Crystal record: Sn2HgSTe2 (P-3m1)

This crystal was modelled from Sn2GeSTe2 (P-3m1; itself made from Sn2GeTe3 by substitution) by replacing Ge by Hg.

The geometry is from r2SCAN (VASP, 500 eV cutoff) under symmetry constraints. Single-point runs followed with the hybrid HSE06 (VASP). Values from PBEsol (VASP) and the machine-learned potential PET-OMat-S follow a separate relaxation.

Computing times, on virtual CPUs of a shared AMD EPYC server
Method | k-points | One run
r2SCAN (VASP) | 10×10×4 | not given
r2SCAN (GPAW) | 10×10×4 | 4.7 min on 4 CPUs
PBEsol (VASP) | 10×10×4 | not given
LAK (VASP) | 10×10×4 | not given
HSE06 (VASP) | 10×10×4 | not given
PET-OMat-S | n/a | under 1 s on 1 CPU
One run is the wall time to compute the 6-atom cell from scratch, at fixed geometry with those k-points, plus any analysis of its bands, orbitals and charges, which differs between methods. HSE06 (VASP) takes its exact exchange from every second k-point along each axis.

A machine-learned potential finds that this structure, once disturbed, distorts and gains at least 14 meV per atom. The formation energy's elemental references include the S8 molecule. HSE06 tends to make a metal's bands too wide and its moments too large, so a GGA is often nearer to measurement. The density of states is a broadened average over interpolated bands, and can be 20% or more from the value at the Fermi level itself.

Property | r2SCAN | HSE06 | PBEsol | PET-OMat-S
Formation energy (eV/atom) | −0.210 | n/a | −0.243 | −0.222
Volume per atom (Å³) | 28.09 | n/a | 26.96 | 28.70
Density of states at E_F (states/eV per atom) | 0.30 | 0.17 | 0.32 | n/a

It has no band gap in r2SCAN. It has none in HSE06 either.

At 0 K, PET-OMat-S finds almost no stiffness against one strain.

The crystal is trigonal (P-3m1). Its primitive cell in fractional coordinates:
a, b, c = 4.348, 4.348, 10.293 Å; α, β, γ = 90°, 90°, 120°
S 0 0 0
Hg 0 0 0.5
Sn 0.3333 0.6667 0.8526
Sn 0.6667 0.3333 0.1474
Te 0.3333 0.6667 0.3265
Te 0.6667 0.3333 0.6735